Relaxed structures: Ge2Si3C5

In Ge2Si3C5, every Ge atom was replaced by Sn, Hf or Ta. Each began in the structure of Ge2Si3C5, and the atoms and the lattice relaxed within its symmetry.

Ge2Si3C5 (R3m), relaxed in r2SCAN (VASP):
{"group": "R3m", "cell": {"a": 3.149, "c": 40.083}, "sites": [["C", "3a", 0, 0, 0.0973], ["C", "3a", 0, 0, 0.6561], ["C", "3a", 0, 0, 0.696], ["C", "3a", 0, 0, 0.8546], ["C", "3a", 0, 0, 0.8944], ["Ge", "3a", 0, 0, 0.0475], ["Ge", "3a", 0, 0, 0.2464], ["Si", "3a", 0, 0, 0.3067], ["Si", "3a", 0, 0, 0.4459], ["Si", "3a", 0, 0, 0.5052]]}

Sn2Si3C5 (R3m), relaxed in PBEsol (VASP):
{"group": "R3m", "cell": {"a": 3.261, "c": 42.084}, "sites": [["C", "3a", 0, 0, 0.1012], ["C", "3a", 0, 0, 0.6563], ["C", "3a", 0, 0, 0.6936], ["C", "3a", 0, 0, 0.8532], ["C", "3a", 0, 0, 0.8899], ["Si", "3a", 0, 0, 0.3081], ["Si", "3a", 0, 0, 0.4482], ["Si", "3a", 0, 0, 0.5044], ["Sn", "3a", 0, 0, 0.0489], ["Sn", "3a", 0, 0, 0.2463]]}

Hf2Si3C5 (R3m), unstable to distortion according to a learned potential, relaxed in PBEsol (VASP):
{"group": "R3m", "cell": {"a": 3.218, "c": 43.051}, "sites": [["C", "3a", 0, 0, 0.112], ["C", "3a", 0, 0, 0.1481], ["C", "3a", 0, 0, 0.3058], ["C", "3a", 0, 0, 0.3411], ["C", "3a", 0, 0, 0.8979], ["Hf", "3a", 0, 0, 0.7558], ["Hf", "3a", 0, 0, 0.9493], ["Si", "3a", 0, 0, 0.4967], ["Si", "3a", 0, 0, 0.552], ["Si", "3a", 0, 0, 0.6912]]}

Ta2Si3C5 (R3m), unstable to distortion according to a learned potential, relaxed in PBEsol (VASP):
{"group": "R3m", "cell": {"a": 3.143, "c": 42.563}, "sites": [["C", "3a", 0, 0, 0.1105], ["C", "3a", 0, 0, 0.1469], ["C", "3a", 0, 0, 0.3064], ["C", "3a", 0, 0, 0.3419], ["C", "3a", 0, 0, 0.8991], ["Si", "3a", 0, 0, 0.4961], ["Si", "3a", 0, 0, 0.5525], ["Si", "3a", 0, 0, 0.693], ["Ta", "3a", 0, 0, 0.754], ["Ta", "3a", 0, 0, 0.9495]]}

Ta2Si3C5 (R3m), unstable to distortion according to a learned potential, relaxed in r2SCAN (VASP):
{"group": "R3m", "cell": {"a": 3.165, "c": 42.504}, "sites": [["C", "3a", 0, 0, 0.1101], ["C", "3a", 0, 0, 0.1472], ["C", "3a", 0, 0, 0.3058], ["C", "3a", 0, 0, 0.3421], ["C", "3a", 0, 0, 0.8991], ["Si", "3a", 0, 0, 0.4961], ["Si", "3a", 0, 0, 0.5525], ["Si", "3a", 0, 0, 0.693], ["Ta", "3a", 0, 0, 0.7542], ["Ta", "3a", 0, 0, 0.9499]]}

Sn2Si3C5 (R3m), held on the lattice of Ge2Si3C5, relaxed in PBEsol (VASP):
{"group": "R3m", "cell": {"a": 3.14, "c": 39.988}, "sites": [["C", "3a", 0, 0, 0.1102], ["C", "3a", 0, 0, 0.1477], ["C", "3a", 0, 0, 0.3066], ["C", "3a", 0, 0, 0.3446], ["C", "3a", 0, 0, 0.8981], ["Si", "3a", 0, 0, 0.4959], ["Si", "3a", 0, 0, 0.5516], ["Si", "3a", 0, 0, 0.6922], ["Sn", "3a", 0, 0, 0.7528], ["Sn", "3a", 0, 0, 0.9503]]}
